AgAuSe2 (C2/m)

AgAuSe2 was modelled from AgAuS2 (C2/m) by replacing S by Se.

r2SCAN: meta-GGA DFT (our DFT code), gave the structure
HSE06: hybrid DFT (VASP), at the r2SCAN geometry
PBEsol: plane-wave DFT (our DFT code), relaxed for itself
RPA@r2SCAN: random-phase approximation (VASP), at the r2SCAN geometry

Computing times, on virtual CPUs of a shared AMD EPYC server
Method | k-points | One run
r2SCAN (our DFT code) | 11×11×6 | 1.7 min on 1 CPU
PBEsol (our DFT code) | 11×11×6 | 63 s on 1 CPU
r2SCAN+SOC (our DFT code) | 11×11×6 | 2.8 min on 2 CPUs
HSE06 (VASP) | 10×10×6 | not given
HISS (our DFT code) | 9×9×5 | 1.9 min on 4 CPUs
RPA@r2SCAN (VASP) | n/a | not given
One run is the wall time to compute the 4-atom cell from scratch, at fixed geometry with those k-points, plus any analysis of its bands, orbitals and charges, which differs between methods. HSE06 (VASP) takes its exact exchange from every second k-point along each axis. The RPA's time for a cell covers about twenty starts of its program, on the primitive cell and several k-meshes, which count as one run.

The RPA's numerical error is about 5 meV per atom in a crystal with a clear gap and 15 in one without, or at times three times that, so it doesn't resolve smaller differences. HSE06 tends to make a metal's bands too wide and its moments too large, so a GGA is often nearer to measurement. The density of states is a broadened average over interpolated bands, and can be 20% or more from the value at the Fermi level itself.

The crystal is monoclinic (C2/m). Its primitive cell in POSCAR format:
AgAuSe2
1.0
4.0071 -1.8599 -0.0301
4.0071 1.8599 -0.0301
-2.6084 0 6.2488
Se Ag Au
2 1 1
Direct
0.1669 0.1669 0.7466
0.8331 0.8331 0.2534
0 0 0
0.5 0.5 0.5

Property | Method and value
Formation energy (eV/atom) | r2SCAN gives −0.137, PBEsol gives −0.068, RPA@r2SCAN gives −0.062
Volume per atom (Å³) | r2SCAN gives 23.21, PBEsol gives 21.83
Bulk modulus (GPa) | PBEsol gives 46
Density of states at E_F (states/eV per atom) | r2SCAN gives 0.13, HSE06 gives 0.06, PBEsol gives 0.20
Shear modulus (GPa) | PBEsol gives 12
Debye temperature from elasticity (K) | PBEsol gives 140

It has no band gap in r2SCAN. It has none in HSE06 either. Local-orbital vdW-DF in the program SIESTA disagrees on the volume per atom, giving 26.56 Å³. The hybrid HSE06 in our DFT code has no result, as it relaxes the parent to another structure. The machine-learned potential PET-OMat-S has no result, as it relaxes the parent to another structure.

At 0 K, r2SCAN finds no imaginary vibration at the zone centre.